Relaxed structures: Ti4CN3

Biaxial strain was applied to Ti4CN3 in the (0001) plane. Positive strain is tensile. Indices refer to the conventional cell of the ordered crystal (R-3m). On the cubic axes of the simpler crystal in which C and N aren't told apart, (0001) is of the type {111}. The atoms and the rest of the lattice relaxed, so that the only stress is the imposed one.

Ti4CN3 (R-3m), -3% biaxial strain in the (0001) plane, relaxed in PBEsol (VASP):
{"group": "R-3m", "cell": {"a": 2.898, "c": 29.895}, "sites": [["C", "3a", 0, 0, 0], ["N", "3b", 0, 0, 0.5], ["N", "6c", 0, 0, 0.2491], ["Ti", "6c", 0, 0, 0.1257], ["Ti", "6c", 0, 0, 0.3748]]}

Ti4CN3 (R-3m), -1.5% biaxial strain in the (0001) plane, relaxed in PBEsol (VASP):
{"group": "R-3m", "cell": {"a": 2.943, "c": 29.615}, "sites": [["C", "3a", 0, 0, 0], ["N", "3b", 0, 0, 0.5], ["N", "6c", 0, 0, 0.249], ["Ti", "6c", 0, 0, 0.1257], ["Ti", "6c", 0, 0, 0.3748]]}

Ti4CN3 (R-3m), +1.5% biaxial strain in the (0001) plane, relaxed in PBEsol (VASP):
{"group": "R-3m", "cell": {"a": 3.033, "c": 29.063}, "sites": [["C", "3a", 0, 0, 0], ["N", "3b", 0, 0, 0.5], ["N", "6c", 0, 0, 0.2489], ["Ti", "6c", 0, 0, 0.1256], ["Ti", "6c", 0, 0, 0.375]]}

Ti4CN3 (R-3m), +3% biaxial strain in the (0001) plane, relaxed in PBEsol (VASP):
{"group": "R-3m", "cell": {"a": 3.078, "c": 28.792}, "sites": [["C", "3a", 0, 0, 0], ["N", "3b", 0, 0, 0.5], ["N", "6c", 0, 0, 0.2488], ["Ti", "6c", 0, 0, 0.1256], ["Ti", "6c", 0, 0, 0.375]]}

Ti4CN3 (R-3m), +3% biaxial strain in the (0001) plane, other dimensions held, relaxed in PBEsol (VASP):
{"group": "R-3m", "cell": {"a": 3.078, "c": 29.339}, "sites": [["C", "3a", 0, 0, 0], ["N", "3b", 0, 0, 0.5], ["N", "6c", 0, 0, 0.2488], ["Ti", "6c", 0, 0, 0.1256], ["Ti", "6c", 0, 0, 0.3749]]}
